Crystal record: Mo2GaC (C2/m)

Mo2GaC was derived from Mo2GaC (P63/mmc) by relaxing it anew from a structure of space group C2/m.

Method
The geometry is from r2SCAN (VASP, 520 eV cutoff) under symmetry constraints. Single-point runs followed with the hybrid HSE06 (VASP). Values from the machine-learned potential MACE-MPA-0 follow a separate relaxation.

Computing times, on virtual CPUs of a shared Intel Xeon server
Method | k-points | One run
r2SCAN (VASP) | 13×8×13 | not given
r2SCAN (GPAW) | 13×8×13 | 16 min on 8 CPUs
v2-sregTM (VASP) | 13×8×13 | not given
HSE06 (VASP) | 10×6×10 | not given
MACE-MPA-0 | n/a | under 1 s on 1 CPU
One run is the wall time to compute the 8-atom cell from scratch, at fixed geometry with those k-points, plus any analysis of its bands, orbitals and charges, which differs between methods. HSE06 (VASP) takes its exact exchange from every second k-point along each axis.

The formation energy's elemental references include diamond-cubic C. HSE06 tends to make a metal's bands too wide and its moments too large, so a GGA is often nearer to measurement. The density of states is a broadened average over interpolated bands, and can be 20% or more from the value at the Fermi level itself.

Structure
data_Mo2GaC
_symmetry_space_group_name_H-M 'C2/m'
_symmetry_Int_Tables_number 12
_cell_length_a 13.521
_cell_length_b 3.01
_cell_length_c 5.287
_cell_angle_alpha 90
_cell_angle_beta 97.39
_cell_angle_gamma 90
loop_
_atom_site_label
_atom_site_fract_x
_atom_site_fract_y
_atom_site_fract_z
C1 0.7474 0 0.2352
Ga1 0.4994 0 0.2483
Mo1 0.1525 0 0.0453
Mo2 0.3301 0 0.4402

Properties
Method | Formation energy (eV/atom) | Volume per atom (Å³) | Bulk modulus (GPa) | Density of states at E_F (states/eV per atom)
r2SCAN | −0.113 | 13.34 | n/a | 0.54
HSE06 | n/a | n/a | n/a | 0.34
MACE-MPA-0 | −0.112 | 13.43 | 160 | n/a

It has no band gap in r2SCAN, and the states at the Fermi level are mainly Mo d. It has none in HSE06 either.

Experiment
A sample of this composition has been made, with a cell that fits P63/mmc (quoted by Ali et al., 2016).

Stability
At 0 K, MACE-MPA-0 finds no imaginary vibration in a supercell of 64 atoms. In r2SCAN another structure, of space group P63/mmc, lies 42 meV/atom lower.